Relaxed structures: TaTi3Si3Ge

One point defect at a time was put into TaTi3Si3Ge: Si-on-Ti antisite (site 3 of 3); Ta-on-Ge antisite. The perfect cell has 32 atoms. Its lattice was held, and the atoms relaxed.

TaTi3Si3Ge (Pmm2), relaxed in PBE:
{"group": "Pmm2", "cell": {"a": 3.613, "b": 4.514, "c": 7.541}, "sites": [["Ge", "1c", 0.5, 0, 0.7508], ["Si", "1b", 0, 0.5, 0.2454], ["Si", "1b", 0, 0.5, 0.7539], ["Si", "1c", 0.5, 0, 0.2497], ["Ta", "1d", 0.5, 0.5, 0.4987], ["Ti", "1a", 0, 0, 0.0077], ["Ti", "1a", 0, 0, 0.4925], ["Ti", "1d", 0.5, 0.5, 0.0012]]}

A neutral Si-on-Ti antisite (site 3 of 3) in TaTi3Si3Ge (Pmm2), 32-atom cell, relaxed in r2SCAN:
{"group": "Fmm2", "cell": {"a": 8.963, "b": 14.389, "c": 15.027}, "sites": [["Ge", "8c", 0, 0.1223, 0.1495], ["Ge", "8c", 0, 0.1238, 0.6527], ["Si", "4a", 0, 0, 0.9891], ["Si", "8b", 0.25, 0.25, 0.1473], ["Si", "8b", 0.25, 0.25, 0.4075], ["Si", "8c", 0, 0.1254, 0.4014], ["Si", "8c", 0, 0.1351, 0.8983], ["Si", "8d", 0.2076, 0, 0.4008], ["Si", "8d", 0.2277, 0, 0.654], ["Ta", "16e", 0.2497, 0.1255, 0.7796], ["Ti", "4a", 0, 0, 0.2754], ["Ti", "4a", 0, 0, 0.5264], ["Ti", "4a", 0, 0, 0.7825], ["Ti", "8c", 0, 0.2422, 0.5267], ["Ti", "8c", 0, 0.2477, 0.2749], ["Ti", "16e", 0.2311, 0.1196, 0.0234]]}

A neutral Si-on-Ti antisite (site 3 of 3) in TaTi3Si3Ge (Pmm2), 32-atom cell, relaxed in PBE:
{"group": "Fmm2", "cell": {"a": 9.028, "b": 14.452, "c": 15.082}, "sites": [["Ge", "8c", 0, 0.121, 0.0981], ["Ge", "8c", 0, 0.1242, 0.6018], ["Si", "4a", 0, 0, 0.941], ["Si", "8b", 0.25, 0.25, 0.0961], ["Si", "8b", 0.25, 0.25, 0.357], ["Si", "8c", 0, 0.1256, 0.3507], ["Si", "8c", 0, 0.1344, 0.8476], ["Si", "8d", 0.2093, 0, 0.3502], ["Si", "8d", 0.2291, 0, 0.603], ["Ta", "16e", 0.2494, 0.1257, 0.7289], ["Ti", "4a", 0, 0, 0.2255], ["Ti", "4a", 0, 0, 0.4753], ["Ti", "4a", 0, 0, 0.7313], ["Ti", "8c", 0, 0.2425, 0.4756], ["Ti", "8c", 0, 0.2474, 0.2243], ["Ti", "16e", 0.2316, 0.1196, 0.9726]]}

A neutral Ta-on-Ge antisite in TaTi3Si3Ge (Pmm2), 32-atom cell, relaxed in r2SCAN:
{"group": "Fmm2", "cell": {"a": 8.963, "b": 14.389, "c": 15.027}, "sites": [["Ge", "4a", 0, 0, 0.2757], ["Ge", "8c", 0, 0.2445, 0.775], ["Si", "4a", 0, 0, 0.0315], ["Si", "4a", 0, 0, 0.5204], ["Si", "8c", 0, 0.2496, 0.0254], ["Si", "16e", 0.2262, 0.1232, 0.7735], ["Si", "16e", 0.2465, 0.1271, 0.0277], ["Ta", "4a", 0, 0, 0.7742], ["Ta", "8b", 0.25, 0.25, 0.3999], ["Ta", "8d", 0.2487, 0, 0.4043], ["Ti", "8b", 0.25, 0.25, 0.1508], ["Ti", "8c", 0, 0.1243, 0.9092], ["Ti", "8c", 0, 0.1252, 0.6412], ["Ti", "8c", 0, 0.1274, 0.1512], ["Ti", "8c", 0, 0.128, 0.3997], ["Ti", "8d", 0.2475, 0, 0.1461]]}

A neutral Ta-on-Ge antisite in TaTi3Si3Ge (Pmm2), 32-atom cell, relaxed in PBE:
{"group": "Fmm2", "cell": {"a": 9.028, "b": 14.452, "c": 15.082}, "sites": [["Ge", "4a", 0, 0, 0.9749], ["Ge", "8c", 0, 0.2457, 0.4743], ["Si", "4a", 0, 0, 0.2199], ["Si", "4a", 0, 0, 0.7306], ["Si", "8c", 0, 0.2496, 0.7246], ["Si", "16e", 0.2273, 0.1234, 0.4725], ["Si", "16e", 0.247, 0.127, 0.7271], ["Ta", "4a", 0, 0, 0.4734], ["Ta", "8b", 0.25, 0.25, 0.0993], ["Ta", "8d", 0.2491, 0, 0.1033], ["Ti", "8b", 0.25, 0.25, 0.3499], ["Ti", "8c", 0, 0.1242, 0.6086], ["Ti", "8c", 0, 0.1254, 0.3404], ["Ti", "8c", 0, 0.1272, 0.8499], ["Ti", "8c", 0, 0.1278, 0.0995], ["Ti", "8d", 0.2481, 0, 0.8456]]}
